Relaxed structures: FePt

The outermost plane of Fe on both faces of a (110) film of FePt was replaced by Mn, Co or Ni. The film has 8 atoms in its cell. They relaxed, at the in-plane lattice that an earlier step gave it.

A (110) film of FePt, about 8 Å thick, with Mn for the outermost Fe, spin-polarized, relaxed in PBEsol (VASP):
8
Lattice="3.7983 0 0 0 3.7167 0 0 0 18.6267" pbc="T T F"
Mn 1.899 0 6.348
Pt 0 1.858 6.477
Fe 0 0 8.401
Pt 1.899 1.858 8.364
Fe 1.899 0 10.226
Pt 0 1.858 10.262
Pt 1.899 1.858 12.15
Mn 0 0 12.279

A (110) film of FePt, about 8 Å thick, with Co for the outermost Fe, spin-polarized, relaxed in PBEsol (VASP):
8
Lattice="3.7983 0 0 0 3.7167 0 0 0 18.6267" pbc="T T F"
Pt 0 1.858 6.518
Co 1.899 0 6.611
Fe 0 0 8.267
Pt 1.899 1.858 8.372
Pt 0 1.858 10.255
Fe 1.899 0 10.359
Co 0 0 12.016
Pt 1.899 1.858 12.108

A (110) film of FePt, about 8 Å thick, with Ni for the outermost Fe, spin-polarized, relaxed in PBEsol (VASP):
8
Lattice="3.7983 0 0 0 3.7167 0 0 0 18.6267" pbc="T T F"
Pt 0 1.858 6.521
Ni 1.899 0 6.617
Fe 0 0 8.264
Pt 1.899 1.858 8.378
Pt 0 1.858 10.249
Fe 1.899 0 10.363
Ni 0 0 12.01
Pt 1.899 1.858 12.106
